Relaxed structures: Ti4SnN2O

In Ti4SnN2O, every Ti atom was replaced by V or Ru. Each began in the structure of Ti4SnN2O, and the atoms and the lattice relaxed within its symmetry.

Ti4SnN2O (P-6m2), relaxed in OFR2 (VASP):
{"group": "P-6m2", "cell": {"a": 3.053, "c": 11.788}, "sites": [["N", "2h", "1/3", "2/3", 0.2903], ["O", "1b", 0, 0, 0.5], ["Sn", "1e", "2/3", "1/3", 0], ["Ti", "2g", 0, 0, 0.1975], ["Ti", "2i", "2/3", "1/3", 0.3823]]}

V4SnN2O (P-6m2), relaxed in PBEsol (our DFT code):
{"group": "P-6m2", "cell": {"a": 3.02, "c": 11.018}, "sites": [["N", "2h", "1/3", "2/3", 0.2893], ["O", "1b", 0, 0, 0.5], ["Sn", "1e", "2/3", "1/3", 0], ["V", "2g", 0, 0, 0.2061], ["V", "2i", "2/3", "1/3", 0.3792]]}

V4SnN2O (P-6m2), relaxed in OFR2 (VASP):
{"group": "P-6m2", "cell": {"a": 3.053, "c": 10.936}, "sites": [["N", "2h", "1/3", "2/3", 0.2898], ["O", "1b", 0, 0, 0.5], ["Sn", "1e", "2/3", "1/3", 0], ["V", "2g", 0, 0, 0.2076], ["V", "2i", "2/3", "1/3", 0.38]]}

Ru4SnN2O (P-6m2), unstable to distortion according to a learned potential, relaxed in PBEsol (our DFT code):
{"group": "P-6m2", "cell": {"a": 3.161, "c": 10.938}, "sites": [["N", "2h", "1/3", "2/3", 0.3098], ["O", "1b", 0, 0, 0.5], ["Ru", "2g", 0, 0, 0.1859], ["Ru", "2i", "2/3", "1/3", 0.3789], ["Sn", "1e", "2/3", "1/3", 0]]}

Ru4SnN2O (P-6m2), unstable to distortion according to a learned potential, relaxed in OFR2 (VASP):
{"group": "P-6m2", "cell": {"a": 3.172, "c": 10.979}, "sites": [["N", "2h", "1/3", "2/3", 0.311], ["O", "1b", 0, 0, 0.5], ["Ru", "2g", 0, 0, 0.1837], ["Ru", "2i", "2/3", "1/3", 0.3801], ["Sn", "1e", "2/3", "1/3", 0]]}

V4SnN2O (P-6m2), held on the lattice of Ti4SnN2O, relaxed in r2SCAN (our DFT code):
{"group": "P-6m2", "cell": {"a": 3.063, "c": 11.83}, "sites": [["N", "2h", "1/3", "2/3", 0.294], ["O", "1b", 0, 0, 0.5], ["Sn", "1e", "2/3", "1/3", 0], ["V", "2g", 0, 0, 0.2172], ["V", "2i", "2/3", "1/3", 0.3806]]}

V4SnN2O (P-6m2), held on the lattice of Ti4SnN2O, relaxed in PBEsol (our DFT code):
{"group": "P-6m2", "cell": {"a": 3.039, "c": 11.77}, "sites": [["N", "2h", "1/3", "2/3", 0.2933], ["O", "1b", 0, 0, 0.5], ["Sn", "1e", "2/3", "1/3", 0], ["V", "2g", 0, 0, 0.2142], ["V", "2i", "2/3", "1/3", 0.38]]}

V4SnN2O (P-6m2), held on the lattice of Ti4SnN2O, relaxed in OFR2 (VASP):
{"group": "P-6m2", "cell": {"a": 3.053, "c": 11.79}, "sites": [["N", "2h", "1/3", "2/3", 0.2934], ["O", "1b", 0, 0, 0.5], ["Sn", "1e", "2/3", "1/3", 0], ["V", "2g", 0, 0, 0.2153], ["V", "2i", "2/3", "1/3", 0.3807]]}
